Orthorhombic Sc2Ni3 from first principles

The starting structure is a calculated one from the Alexandria database (agm002238503).

The geometry is from r2SCAN (our DFT code, 500 eV cutoff) under symmetry constraints. Values from the hybrid HSE06 (our DFT code) and PBEsol (our DFT code) follow a separate relaxation.

Computing times, on virtual CPUs of a shared AMD EPYC server
Method | k-points | One run
r2SCAN (our DFT code) | 7×7×4 | 61 s on 1 CPU
r2SCAN (VASP) | 7×7×4 | not given
PBEsol (our DFT code) | 7×7×4 | 38 s on 1 CPU
OFR2 (VASP) | 7×7×4 | not given
r2SCAN+rVV10 (our DFT code) | 7×7×4 | 36 s on 1 CPU
HSE06 (our DFT code) | 7×7×4 | 62 s on 6 CPUs
One run is the wall time to compute the 10-atom cell from scratch, at fixed geometry with those k-points, plus any analysis of its bands, orbitals and charges, which differs between methods.

The properties listed below are for a state with no moment on Ni. HSE06 tends to make a metal's bands too wide and its moments too large, so a GGA is often nearer to measurement. The density of states is a broadened average over interpolated bands, and can be 20% or more from the value at the Fermi level itself.

The crystal is orthorhombic (Cmce). Its primitive cell in extended XYZ format, in Å:
10
Lattice="2.4654 -4.1931 0 2.4654 4.1931 0 0 0 7.2238" pbc="T T T"
Sc 2.465 1.337 6.532
Sc 2.465 -1.337 0.692
Sc 2.465 2.856 2.92
Sc 2.465 -2.856 4.304
Ni 2.465 0 3.612
Ni 0 0 0
Ni 1.233 -0.837 5.418
Ni 3.698 0.837 1.806
Ni 1.233 0.837 1.806
Ni 3.698 -0.837 5.418

Formation energy (eV/atom): r2SCAN gives −0.443, HSE06 gives −0.431, PBEsol gives −0.469
Volume per atom (Å³): r2SCAN gives 14.94, HSE06 gives 14.98, PBEsol gives 14.65
Bulk modulus (GPa): r2SCAN gives 129, HSE06 gives 125, PBEsol gives 132
Density of states at E_F (states/eV per atom): r2SCAN gives 0.68, HSE06 gives 0.45, PBEsol gives 0.73
Shear modulus (GPa): r2SCAN gives 36, HSE06 gives 32, PBEsol gives 39

It has no band gap in r2SCAN, and the states at the Fermi level are mainly Ni d and Sc d. It has none in HSE06 either.

At 0 K, PBEsol finds no imaginary vibration at the zone centre, though the machine-learned potential SevenNet-0 finds it unstable, with imaginary vibration at the zone centre (down to 71i cm⁻¹).